Trigonal Ga2Al3BSb6 from first principles

Ga2Al3BSb6 was modelled from Ga2Al3BN6 (P3m1; itself made from GaN by substitution) by replacing N by Sb.

PBE: plane-wave DFT (VASP), gave the structure
PET-OMAD-S: machine-learned potential, relaxed for itself

Computing times, on virtual CPUs of a shared server
Method | k-points | One run
PBE (VASP) | 7×7×1 | 2.5 min on 1 CPU
PET-OMAD-S | n/a | under 1 s on 1 CPU
One run is the wall time to compute the 12-atom cell from scratch, at fixed geometry with those k-points, plus any analysis of its bands, orbitals and charges, which differs between methods.

Trigonal, P3m1 (No. 156), with a = 4.281 Å, c = 21.328 Å
B 1b (1/3, 2/3, 0.6691)
Sb 1c (2/3, 1/3, 0.2935), 1b (1/3, 2/3, 0.1225), 1c (2/3, 1/3, 0.6367), 1b (1/3, 2/3, 0.4641), 1c (2/3, 1/3, 0.9505), 1b (1/3, 2/3, 0.7783)
Al 1c (2/3, 1/3, 0.5094), 1c (2/3, 1/3, 0.8242), 1b (1/3, 2/3, 0.9959)
Ga 1c (2/3, 1/3, 0.1676), 1b (1/3, 2/3, 0.3383)

Al has 4 Sb at 2.65 to 2.72 Å; Ga has 4 Sb at 2.65 to 2.69 Å; B has 4 Sb at 2.33 to 2.57 Å.

At 0 K, PET-OMAD-S finds no imaginary vibration in a supercell of 48 atoms. In PBE it is unstable against its elements.

Formation energy (eV/atom): PBE gives 0.037, PET-OMAD-S gives 0.059
Volume per atom (Å³): PBE gives 28.20, PET-OMAD-S gives 26.97
Bulk modulus (GPa): PET-OMAD-S gives 54

It has no band gap in PBE.